Ga3Al5Sb7As (R3m)

This crystal was modelled from Ga3Al5P7As (R3m; itself made from AlP by substitution) by replacing P by Sb.

r2SCAN: meta-GGA DFT (VASP), gave the structure
HSE06: hybrid DFT (VASP), at the r2SCAN geometry
PBEsol: plane-wave DFT (VASP), relaxed for itself

Computing times, on virtual CPUs of a shared Intel Xeon server
Method | k-points | One run
r2SCAN (VASP) | 7×7×7 | 4.7 min on 8 CPUs
PBEsol (VASP) | 7×7×7 | 3.3 min on 6 CPUs
M06-SX (VASP) | 4×4×4 | 35 min on 16 CPUs
HSE06 (VASP) | 4×4×4 | 65 min on 16 CPUs
One run is the wall time to compute the 16-atom cell from scratch, at fixed geometry with those k-points, plus any analysis of its bands, orbitals and charges, which differs between methods.

Spin-orbit coupling is left out of the properties listed below, though the crystal holds Sb.

The crystal is trigonal (R3m). Its primitive cell in extended XYZ format, in Å:
16
Lattice="4.3178 0 0 2.1589 -3.7393 0 -2.1589 1.2464 -28.1932" pbc="T T T"
Al 2.159 -1.246 -3.547
Al 0 0 -10.687
Al 2.159 -1.246 -14.279
Al 4.318 -2.493 -17.453
Al 2.159 -1.246 -24.598
Sb 2.159 -1.246 -0.871
Sb 4.318 -2.493 -4.458
Sb 0 0 -8.013
Sb 2.159 -1.246 -11.603
Sb 0 0 -18.37
Sb 2.159 -1.246 -21.923
Sb 4.318 -2.493 -25.507
Ga 4.318 -2.493 -28.162
Ga 4.318 -2.493 -7.115
Ga 0 0 -21.024
As 4.318 -2.493 -14.981

Property | Method and value
Band gap (eV) | r2SCAN gives 0.52, HSE06 gives 0.81, PBEsol gives 0.15
Formation energy (eV/atom) | r2SCAN gives −0.273, PBEsol gives −0.136
Volume per atom (Å³) | r2SCAN gives 28.45, PBEsol gives 28.24
Harmonic-mean electron mass (m_e) | r2SCAN gives 0.083
Harmonic-mean hole mass (m_e) | r2SCAN gives 0.15

In r2SCAN the gap is direct; the valence edge is mainly Sb p. mBJ in the program VASP has no result, as it failed a test of convergence.

At 0 K, the machine-learned potential MACE-MPA-0 finds no imaginary vibration in a supercell of 64 atoms.